Trigonal CaAl2TiO6 from first principles

CaAl2TiO6 was modelled from BaAl2TiO6 (R-3) by replacing Ba by Ca.

The geometry is from r2SCAN (our DFT code, 500 eV cutoff) under symmetry constraints. Single-point runs followed with the hybrid HSE06 (our DFT code).

Computing times, on virtual CPUs of a shared AMD EPYC server
Method | k-points | One run
r2SCAN (our DFT code) | 6×6×6 | 27 s on 1 CPU
TPSS (VASP) | 6×6×6 | not given
mTASK (VASP) | 6×6×6 | not given
DD-r2SCANH (VASP) | 3×3×3 | not given
HSE06 (our DFT code) | 3×3×3 | 32 s on 1 CPU
HSE06+BSE (VASP) | 5×5×5 | not given
One run is the wall time to compute the 10-atom cell from scratch, at fixed geometry with those k-points, plus any analysis of its bands, orbitals and charges, which differs between methods. One run of DD-r2SCANH (VASP) leaves out the run for its permittivity. Semilocal runs correct the energies, forces and stresses of HSE06 (our DFT code) for a coarse k-mesh, and a single run's time leaves them out. The time of a method with +BSE in its name includes its semilocal bands and screening, but not the run whose gap it borrows.

For the thermal conductivity, force constants were fitted to randomly displaced supercells, with k-meshes of their own, for the phonons' Boltzmann equation with three-phonon, four-phonon and isotope scattering. The crystal is perfect, ordered and at its 0 K volume, and conduction and scattering by electrons are left out. With r2SCAN or PBEsol, half of about 90 measured crystals came within a fifth and nine in ten within a factor of 2, not counting the softest and most anharmonic, for which no value is given. Heat that tunnels between modes is added, by Wigner's formula. A learned potential lacks long-range dipole forces, and is typically 10 to 25% from DFT. The HSE06 k-mesh is coarse, which can put its gap about 0.05 eV off.

The crystal is trigonal (R-3). Its primitive cell in fractional coordinates:
a, b, c = 4.951, 4.951, 6.226 Å; α, β, γ = 113.43°, 113.43°, 60°
O 0.7874 0.1037 0.3197
O 0.2126 0.8963 0.6803
O 0.1037 0.4286 0.3197
O 0.8963 0.5714 0.6803
O 0.4286 0.7874 0.3197
O 0.5714 0.2126 0.6803
Al 0.8228 0.8228 0.4684
Al 0.1772 0.1772 0.5316
Ti 0.5 0.5 0.5
Ca 0 0 0

Band gap (eV): r2SCAN gives 3.76, HSE06 gives 5.06
Formation energy (eV/atom): r2SCAN gives −3.295
Volume per atom (Å³): r2SCAN gives 11.74
Mean lattice thermal conductivity at 300 K (W/(m K)): r2SCAN gives 8.60

In r2SCAN the gap is indirect; the valence edge is mainly O p; the conduction edge is mainly Ti d. The machine-learned potential PET-OMat-S disagrees on the mean lattice thermal conductivity at 300 K, giving 5.57 W/(m K). The hybrid DD-r2SCANH in the program VASP disagrees on the band gap, giving 6.61 eV. Excitons were added by the Bethe-Salpeter equation (HSE06+BSE, in VASP), on PBEsol bands moved rigidly to the gap of HSE06. In tests, such excitons' binding energies lay up to 35% above those of published calculations. The ions are held still. In a polar crystal their screening weakens the real binding, at times severalfold if it is well under 1 eV. The equation's k-mesh and limited bands can put its refractive index 5% off, or 10% near the absorption edge. HSE06's gap is often 1 to 3 eV too narrow in a wide-gap crystal, and about 1 eV in a thin film, which puts the excitons too low by as much, and an index up to 15% too high. In HSE06+BSE, the lowest direct exciton's binding energy is 1.51 eV, the lowest bright exciton's energy is 3.84 eV and the mean refractive index at 589 nm is 1.98. The binding energy counts from the smallest direct gap, and that exciton is dark or weak.

At 0 K, r2SCAN finds no imaginary vibration at the zone centre.